V2HfTa2C5 (Immm)

The starting structure is that of TaC (Fm-3m), with 2/5 of the Ta replaced by V and 1/5 of the Ta replaced by Hf in one ordered arrangement.

How was it computed?
Quantum ESPRESSO relaxed the cell in PBEsol, with GBRV 1.5 ultrasoft PBEsol pseudopotentials, cutoffs of 50 Ry for the orbitals and 400 Ry for the density, and Gaussian smearing of 0.1 eV. A copy was also relaxed with the machine-learned potential PET-OMAD-S.

Computing times, on virtual CPUs of a shared server
Method | k-points | One run
PBEsol (Quantum ESPRESSO) | 10×10×10 | 2.6 min on 16 CPUs
r2SCAN (GPAW) | 10×10×10 | not given
PET-OMAD-S | n/a | under 1 s on 1 CPU
One run is the wall time to compute the 10-atom cell from scratch, at fixed geometry with those k-points, plus any analysis of its bands, orbitals and charges, which differs between methods.

The density of states is a broadened average over interpolated bands, and can be 20% or more from the value at the Fermi level itself. The formation energy's elemental references include diamond-cubic C.

What does the calculation predict?
Method | Formation energy (eV/atom) | Volume per atom (Å³) | Bulk modulus (GPa) | Density of states at E_F (states/eV per atom)
PBEsol | −0.648 | 10.36 | n/a | 0.37
PET-OMAD-S | −0.663 | 10.35 | 280 | n/a

It has no band gap in PBEsol.

What is known of its stability?
At 0 K, PET-OMAD-S finds it unstable, with imaginary vibration in a supercell of 80 atoms (down to 117i cm⁻¹).

Where are the atoms?
data_V2HfTa2C5
_symmetry_space_group_name_H-M 'Immm'
_symmetry_Int_Tables_number 71
_cell_length_a 3.083
_cell_length_b 4.381
_cell_length_c 15.341
_cell_angle_alpha 90
_cell_angle_beta 90
_cell_angle_gamma 90
loop_
_atom_site_label
_atom_site_fract_x
_atom_site_fract_y
_atom_site_fract_z
C1 0 0.5 0.1073
C2 0.5 0 0.2056
C3 0.5 0 0
V1 0 0 0.2966
Hf1 0 0 0.5
Ta1 0 0 0.1069